Orthorhombic BaLa2Mn2O7 from first principles

The starting structure is that of BaTb2Mn2O7 (C2/m), with Tb replaced by La.

VASP relaxed the atoms and the lattice in PBE+U, with PBE PAW potentials (O, Mn_pv, Ba_sv_GW, La), a 520 eV cutoff, Gaussian smearing of 0.05 eV, U = 3.9 eV on Mn d and 4×4×4 k-points along the computed cell's own vectors. r2SCAN was run once at that geometry, with no U, from the same starting spins. The spins are collinear and spin–orbit coupling is left out, so no moment has an orbital part. An atom's moment is the part within a sphere round it, so the atoms' moments needn't add up to the cell's. In a test, such moments on V to Ni lay typically 0.2 to 0.4 μB from measured ordered moments. In a test, a search of spin orders like the one below ended with antiparallel spins for three in four known antiferromagnets, and with parallel ones for seven in eight ferromagnets.

Computing times, on virtual CPUs of a shared Intel Xeon server
Method | k-points | Work | Runs | Total CPU time
PBE+U (VASP) | 4×4×4 | 1 cell of 24 atoms, relaxed | 5 | 12 h
r2SCAN (VASP) | 4×4×4 | 1 cell of 24 atoms, fixed geometry | 1 | 4.3 h
A total includes any relaxation, mostly from another method's geometry, and further runs for band edges, spin states, other properties or references, whose cells and meshes can differ.

In a metal, r2SCAN tends to overstate moments. The PBE+U formation energy is against the pure elements, each relaxed by the same method but with no U on Mn. It includes the fitted corrections of Wang et al. (2021) that the Materials Project uses: −0.687 eV for each O and −1.668 eV for each Mn. In a test on known compounds, such values lay typically 0.05 eV per atom from measured enthalpies, and over 0.18 in one case of ten. It doesn't show whether the crystal is stable against other compounds.

The crystal is orthorhombic (Cmcm). Its 24-atom cell in extended XYZ format, in Å:
24
Lattice="2.8329 -10.4158 0.0002 2.8329 10.4158 0.0002 -0.0003 0 5.6245" pbc="T T T"
O 2.833 -8.088 2.812
O 2.833 -2.117 2.812
O 3.996 4.301 4.219
O 1.67 -4.301 1.406
O 2.833 -8.088 0
O 2.833 8.088 0
O 2.833 2.117 2.812
O 1.67 4.301 1.406
O 4.358 0 4.219
O 3.996 -4.301 4.219
O 2.833 -2.117 0
O 2.833 2.117 0
O 1.308 0 1.406
O 2.833 8.088 2.812
Mn 4.263 -2.054 4.219
Mn 1.403 -2.054 1.406
Mn 1.403 2.054 1.406
Mn 4.263 2.054 4.219
Ba 1.445 0 4.218
Ba 4.221 0 1.406
La 1.502 3.796 4.218
La 4.163 -3.796 1.406
La 4.163 3.796 1.406
La 1.502 -3.796 4.218

Spin moments in μB, in the same order of atoms:
PBE+U: −0.04 −0.04 −0.01 −0.01 −0.04 −0.04 −0.04 −0.01 −0.05 −0.01 −0.04 −0.04 −0.05 −0.04 3.99 3.99 3.99 3.99 0.00 0.00 0.01 0.01 0.01 0.01
r2SCAN: 0.02 0.01 0.01 0.01 0.02 0.02 0.01 0.01 0.02 0.01 0.01 0.01 0.02 0.02 3.80 3.80 3.80 3.80 0.00 0.00 0.01 0.01 0.01 0.01

Net spin moment of the 24-atom cell: PBE+U gives 16.00 μB, r2SCAN gives 16.00 μB
Formation energy: PBE+U gives −3.028 eV/atom
Volume: PBE+U gives 13.83 Å³ per atom

In PBE+U the state given has parallel spins, and no gap or one of under 0.1 eV. Its spins started with sizes of 5 μB on Mn. The crystal was first relaxed from a start with parallel spins, and two other patterns of signs were then tried at that geometry. The first state is the one given. The nearest other had antiparallel spins that cancel, and lay 119 meV per atom of Mn above it. An order that wasn't tried may lie lower. The relaxation kept the symmetry of the atoms and their starting spins. Any distortions of under 0.02 Å were then averaged out. The crystal started in the space group C2/m and ended in Cmcm.